Tetragonal SrFeNSe2 from first principles

SrFeNSe2 was derived from SrFeNO2 (P4/mmm; itself made from SrFeO3 by substitution) by replacing O by Se.

Method
Structure relaxed by PBE in the program GPAW. Also run on that structure: r2SCAN (VASP) and PBEsol (VASP).

Computing times, on virtual CPUs of a shared server
Method | k-points | One run
PBE (GPAW) | 9×9×10 | 2.2 min on 8 CPUs
PBEsol (VASP) | 9×9×10 | not given
r2SCAN (VASP) | 9×9×10 | not given
One run is the wall time to compute the 5-atom cell from scratch, at fixed geometry with those k-points, plus any analysis of its bands, orbitals and charges, which differs between methods.

The cell's proportions changed by 31% as it relaxed. A machine-learned potential finds that this structure, once disturbed, distorts and gains at least 11 meV per atom. The density of states is a broadened average over interpolated bands, and can be 20% or more from the value at the Fermi level itself. The spins were started parallel, and another order may lie lower.

Structure
The crystal is tetragonal (P4/mmm). Its primitive cell in extended XYZ format, in Å:
5
Lattice="5.1935 0 0 0 5.1935 0 0 0 3.5543" pbc="T T T"
N 2.597 2.597 0
Se 0 2.597 1.777
Se 2.597 0 1.777
Fe 2.597 2.597 1.777
Sr 0 0 0

Properties
Property | PBE | r2SCAN | PBEsol
Formation energy (eV/atom) | −0.447 | n/a | n/a
Spin moment per atom (μB) | 0.26 | 0.19 | 0.27
Volume per atom (Å³) | 19.17 | n/a | n/a
Density of states at E_F (states/eV per atom) | 0.84 | 0.38 | 0.96

It has no band gap in PBE, and the states at the Fermi level are mainly Fe d and Se p.